Relaxed structures: InP

The outermost plane of In on both faces of a (110) film of InP was replaced by B, Al or Ga. The film has 10 atoms in its cell. They relaxed, at the in-plane lattice that an earlier step gave it.

A (110) film of InP, about 10 Å thick, relaxed in PBE (VASP):
10
Lattice="3.9087 0 0 0 5.5278 0 0 0 20.828" pbc="T T F"
P 1.954 0 6.541
In 1.954 2.764 6.639
In 0 0 8.356
P 0 2.764 8.481
P 1.954 0 10.414
In 1.954 2.764 10.414
P 0 2.764 12.347
In 0 0 12.472
In 1.954 2.764 14.189
P 1.954 0 14.287

A (110) film of InP, about 10 Å thick, with B for the outermost In, relaxed in PBE (VASP):
10
Lattice="3.9087 0 0 0 5.5278 0 0 0 20.706" pbc="T T F"
P 1.954 0 6.76
B 1.954 2.764 7.524
P 0 2.764 8.047
In 0 0 8.397
P 1.954 0 10.353
In 1.954 2.764 10.353
In 0 0 12.309
P 0 2.764 12.659
B 1.954 2.764 13.182
P 1.954 0 13.946

A (110) film of InP, about 10 Å thick, with Al for the outermost In, relaxed in PBE (VASP):
10
Lattice="3.9087 0 0 0 5.5278 0 0 0 20.706" pbc="T T F"
P 1.954 0 6.488
Al 1.954 2.764 6.852
In 0 0 8.263
P 0 2.764 8.259
P 1.954 0 10.353
In 1.954 2.764 10.353
In 0 0 12.443
P 0 2.764 12.447
Al 1.954 2.764 13.854
P 1.954 0 14.218

A (110) film of InP, about 10 Å thick, with Ga for the outermost In, relaxed in PBE (VASP):
10
Lattice="3.9087 0 0 0 5.5278 0 0 0 20.706" pbc="T T F"
P 1.954 0 6.538
Ga 1.954 2.764 6.818
In 0 0 8.305
P 0 2.764 8.358
P 1.954 0 10.353
In 1.954 2.764 10.353
P 0 2.764 12.349
In 0 0 12.401
Ga 1.954 2.764 13.888
P 1.954 0 14.168
